Computed properties of InB2NP2 (P3m1)

This crystal was built from InAl2NP2 (P3m1; itself made from AlP by substitution) by replacing Al by B.

Method
PBEsol: plane-wave DFT (VASP), gave the structure
HSE06: hybrid DFT (PySCF), at the PBEsol geometry
PET-OMAD-S: machine-learned potential, relaxed for itself

Computing times, on virtual CPUs of a shared Intel Xeon server
Method | k-points | One run
PBEsol (VASP) | 8×8×3 | not given
HSE06 (PySCF) | 5×5×2 | 97 min on 1 CPU
PET-OMAD-S | n/a | under 1 s on 1 CPU
One run is the wall time to compute the 6-atom cell from scratch, at fixed geometry with those k-points, plus any analysis of its bands, orbitals and charges, which differs between methods.

The formation energy's elemental references include orthorhombic P. The thermal expansion is from quasi-harmonic theory to first order, for the perfect crystal. Against 85 measured crystals, PBEsol's mean coefficient was typically 8% off in insulators and 12% in metals, mostly too low, and one time in ten a quarter off or more. The phonons were computed in supercells, with k-meshes of their own. The learned potential's expansion is only a rough guide: typically 10% off PBEsol's, and at times a third or more.

Structure
The crystal is trigonal (P3m1). Its primitive cell in POSCAR format:
InB2NP2
1.0
3.2986 0 0
-1.6493 2.8567 0
0 0 8.2739
N B P In
1 2 2 1
Direct
0.3333 0.6667 0.5304
0 0 0.0237
0.3333 0.6667 0.3452
0.6667 0.3333 0.9489
0 0 0.2606
0.6667 0.3333 0.6412

Properties
Method | Band gap (eV) | Formation energy (eV/atom) | Volume per atom (Å³) | Mean linear thermal expansion coefficient at 300 K (10⁻⁶/K)
PBEsol | 0.45 | −0.272 | 12.99 | 3.62
HSE06 | 1.36 | n/a | n/a | n/a
PET-OMAD-S | n/a | n/a | 13.00 | 3.32

In PBEsol the gap is direct; the valence edge is mainly P p, N p and B p; the conduction edge is mainly In s, N s and P p.

Stability
At 0 K, PBEsol finds no imaginary vibration at the zone centre.